Crystal record: CsGe3VO9 (P-6c2)

The starting structure is that of RbGe3TaO9 (P-6c2), with Ta replaced by V, and Rb replaced by Cs.

Method
VASP relaxed the atoms and the lattice in PBE+U, with PBE PAW potentials (O, V_pv, Ge_d, Cs_sv), a 520 eV cutoff, Gaussian smearing of 0.05 eV, U = 3.25 eV on V d and 4×4×2 k-points along the computed cell's own vectors. r2SCAN was run once at that geometry, with no U, from the same starting spins. The spins are collinear and spin–orbit coupling is left out, so no moment has an orbital part. An atom's moment is the part within a sphere round it, so the atoms' moments needn't add up to the cell's.

Computing times, on virtual CPUs of a shared server
Method | k-points | Work | Runs | Total CPU time
PBE+U (VASP) | 4×4×2 | 1 cell of 28 atoms, relaxed | 3 | 67 min
r2SCAN (VASP) | 4×4×2 | 1 cell of 28 atoms, fixed geometry | 1 | 55 min
A total includes any relaxation, mostly from another method's geometry, and further runs for band edges, spin states, other properties or references, whose cells and meshes can differ.

The PBE+U formation energy is against the pure elements, each relaxed by the same method but with no U on V. It includes the fitted corrections of Wang et al. (2021) that the Materials Project uses: −0.687 eV for each O and −1.700 eV for each V. In a test on known compounds, such values lay typically 0.05 eV per atom from measured enthalpies, and over 0.18 in one case of ten. It doesn't show whether the crystal is stable against other compounds.

Results
Property | Method and value
Net spin moment of the 28-atom cell | PBE+U gives 0.00 μB, r2SCAN gives 0.00 μB
Formation energy | PBE+U gives −2.163 eV/atom
Volume | PBE+U gives 15.84 Å³ per atom

In PBE+U the state given has no atom with a moment of 0.1 μB or more, and a gap at the computed k-points. Its spins started with sizes of 3 μB on V. The crystal was first relaxed from a start with parallel spins, and one other pattern of signs was then tried at that geometry. That ended with much the same moments as the first. An order that wasn't tried may lie lower. The relaxation kept the symmetry of the atoms and their starting spins. Any distortions of under 0.02 Å were then averaged out.

Structure
The crystal is hexagonal (P-6c2). Its 28-atom cell in fractional coordinates:
a, b, c = 7.148, 7.148, 10.025 Å; α, β, γ = 90°, 90°, 120°
O 0.2679 0.1856 0.25
O 0.9177 0.7321 0.25
O 0.8144 0.0823 0.25
O 0.8144 0.7321 0.75
O 0.9177 0.1856 0.75
O 0.2679 0.0823 0.75
O 0.1159 0.4475 0.1072
O 0.3316 0.8841 0.3928
O 0.5525 0.6684 0.3928
O 0.5525 0.6684 0.1072
O 0.3316 0.8841 0.1072
O 0.5525 0.8841 0.8928
O 0.3316 0.4475 0.8928
O 0.1159 0.6684 0.8928
O 0.3316 0.4475 0.6072
O 0.1159 0.6684 0.6072
O 0.1159 0.4475 0.3928
O 0.5525 0.8841 0.6072
V 0.3333 0.6667 0
V 0.3333 0.6667 0.5
Ge 0.0921 0.2948 0.25
Ge 0.2028 0.9079 0.25
Ge 0.7052 0.7972 0.25
Ge 0.7052 0.9079 0.75
Ge 0.2028 0.2948 0.75
Ge 0.0921 0.7972 0.75
Cs 0.6667 0.3333 0
Cs 0.6667 0.3333 0.5

Spin moments in μB, in the same order of atoms:
PBE+U: 0.00 0.00 0.00 0.00 0.00 0.00 0.00 0.00 0.00 0.00 0.00 0.00 0.00 0.00 0.00 0.00 0.00 0.00 0.00 0.00 0.00 0.00 0.00 0.00 0.00 0.00 0.00 0.00
r2SCAN: 0.00 0.00 0.00 0.00 0.00 0.00 0.00 0.00 0.00 0.00 0.00 0.00 0.00 0.00 0.00 0.00 0.00 0.00 0.00 0.00 0.00 0.00 0.00 0.00 0.00 0.00 0.00 0.00